Relaxed structures: TaSiC2

One point defect at a time was put into TaSiC2: C vacancy (site 2 of 6); Si vacancy (site 3 of 3); Si-on-Ta antisite (site 1 of 3). The perfect cell has 36 atoms. Its lattice was held, and the atoms relaxed.

TaSiC2 (P3m1), relaxed in PBEsol (Quantum ESPRESSO):
{"group": "P3m1", "cell": {"a": 3.191, "c": 16.463}, "sites": [["C", "1a", 0, 0, 0.137], ["C", "1a", 0, 0, 0.6218], ["C", "1b", "1/3", "2/3", 0.2885], ["C", "1b", "1/3", "2/3", 0.9543], ["C", "1c", "2/3", "1/3", 0.4394], ["C", "1c", "2/3", "1/3", 0.8045], ["Si", "1b", "1/3", "2/3", 0.1719], ["Si", "1b", "1/3", "2/3", 0.8355], ["Si", "1c", "2/3", "1/3", 0.3241], ["Ta", "1a", 0, 0, 0.007], ["Ta", "1a", 0, 0, 0.4967], ["Ta", "1c", "2/3", "1/3", 0.673]]}

A neutral C vacancy (site 2 of 6) in TaSiC2 (P3m1), 36-atom cell, relaxed in PBEsol (Quantum ESPRESSO):
{"group": "P31m", "cell": {"a": 5.527, "c": 16.463}, "sites": [["C", "1a", 0, 0, 0.1364], ["C", "2b", "1/3", "2/3", 0.1372], ["C", "2b", "1/3", "2/3", 0.6304], ["C", "3c", 0, 0.3328, 0.799], ["C", "3c", 0, 0.3334, 0.4438], ["C", "3c", 0, 0.6646, 0.9519], ["C", "3c", 0, 0.6666, 0.2907], ["Si", "3c", 0, 0.3335, 0.3273], ["Si", "3c", 0, 0.6669, 0.8303], ["Si", "3c", 0, 0.6674, 0.1731], ["Ta", "1a", 0, 0, 0.0042], ["Ta", "1a", 0, 0, 0.4994], ["Ta", "2b", "1/3", "2/3", 0.0064], ["Ta", "2b", "1/3", "2/3", 0.5034], ["Ta", "3c", 0, 0.2945, 0.6655]]}

A neutral Si vacancy (site 3 of 3) in TaSiC2 (P3m1), 36-atom cell, relaxed in PBEsol (Quantum ESPRESSO):
{"group": "P31m", "cell": {"a": 5.527, "c": 16.463}, "sites": [["C", "1a", 0, 0, 0.2886], ["C", "1a", 0, 0, 0.9642], ["C", "2b", "1/3", "2/3", 0.2887], ["C", "2b", "1/3", "2/3", 0.955], ["C", "3c", 0, 0.3287, 0.6202], ["C", "3c", 0, 0.3335, 0.1376], ["C", "3c", 0, 0.6029, 0.7971], ["C", "3c", 0, 0.6687, 0.4393], ["Si", "1a", 0, 0, 0.172], ["Si", "2b", "1/3", "2/3", 0.1722], ["Si", "2b", "1/3", "2/3", 0.8366], ["Si", "3c", 0, 0.6672, 0.3241], ["Ta", "3c", 0, 0.3337, 0.0075], ["Ta", "3c", 0, 0.3346, 0.4963], ["Ta", "3c", 0, 0.6619, 0.6765]]}

A neutral Si-on-Ta antisite (site 1 of 3) in TaSiC2 (P3m1), 36-atom cell, relaxed in PBEsol (Quantum ESPRESSO):
{"group": "P31m", "cell": {"a": 5.527, "c": 16.463}, "sites": [["C", "1a", 0, 0, 0.4447], ["C", "1a", 0, 0, 0.7949], ["C", "2b", "1/3", "2/3", 0.4417], ["C", "2b", "1/3", "2/3", 0.7999], ["C", "3c", 0, 0.3307, 0.9504], ["C", "3c", 0, 0.3327, 0.2899], ["C", "3c", 0, 0.6666, 0.1365], ["C", "3c", 0, 0.6951, 0.6285], ["Si", "1a", 0, 0, 0.3268], ["Si", "1a", 0, 0, 0.6768], ["Si", "2b", "1/3", "2/3", 0.3256], ["Si", "3c", 0, 0.3324, 0.833], ["Si", "3c", 0, 0.3331, 0.1721], ["Ta", "2b", "1/3", "2/3", 0.6692], ["Ta", "3c", 0, 0.6634, 0.4995], ["Ta", "3c", 0, 0.6648, 0.0052]]}
